Computed properties of AlIn3Se6 (C2/m)

AlIn3Se6 was derived from In2Se3 (C2/m) by replacing 25% of the In by Al in an ordered pattern.

VASP relaxed the cell in PBEsol, with PBE PAW potentials (Al, Se, In_d), a 450 eV cutoff, Gaussian smearing of 0.02 eV. That geometry also served for the hybrid HSE06 (VASP). A copy was also relaxed with the machine-learned potential PET-OMat-S+D3(BJ) and r2SCAN (VASP).

Computing times, on virtual CPUs of a shared Intel Xeon server
Method | k-points | One run
PBEsol (VASP) | 5×5×4 | 3.4 min on 1 CPU
r2SCAN (VASP) | 5×5×4 | 3.6 min on 2 CPUs
mBEEF (VASP) | 5×5×4 | 4.6 min on 2 CPUs
B3PW91 (VASP) | 3×3×2 | 2.3 min on 8 CPUs
HSE06 (VASP) | 3×3×2 | 3.2 min on 8 CPUs
PET-OMat-S+D3(BJ) | n/a | under 1 s on 1 CPU
One run is the wall time to compute the 10-atom cell from scratch, at fixed geometry with those k-points, plus any analysis of its bands, orbitals and charges, which differs between methods.

The crystal is monoclinic (C2/m). Its primitive cell in POSCAR format:
AlIn3Se6
1.0
1.153 -5.8742 3.0808
1.153 5.8742 3.0808
-6.8691 0 0.05
Se Al In
6 1 3
Direct
0.2329 0.2329 0.7401
0.7671 0.7671 0.2599
0.9175 0.609 0.7758
0.0825 0.391 0.2242
0.391 0.0825 0.2242
0.609 0.9175 0.7758
0 0 0
0.5 0.5 0.5
0.6513 0.3487 0
0.3487 0.6513 0

Al has 6 Se at 2.54 to 2.72 Å; In has 6 Se at 2.68 to 2.89 Å.

Property | PBEsol | HSE06 | PET-OMat-S+D3(BJ) | r2SCAN
Band gap (eV) | 0.11 | 0.81 | n/a | 0.47
Formation energy (eV/atom) | −0.546 | n/a | −0.553 | −0.706
Volume per atom (Å³) | 24.93 | n/a | 24.85 | 25.45
Bulk modulus (GPa) | 41 | n/a | 41 | 43
Harmonic-mean electron mass (m_e) | n/a | n/a | n/a | 0.261
Shear modulus (GPa) | 25 | n/a | 28 | 26
Debye temperature from elasticity (K) | 236 | n/a | 251 | 244

At 0 K, PBEsol finds no imaginary vibration at the zone centre, though r2SCAN finds it unstable, with imaginary vibration at the zone centre (down to 58i cm⁻¹). Its PBEsol energy of mixing from In2Se3 and Al2Se3 in the C2/m structure is +7 meV/atom.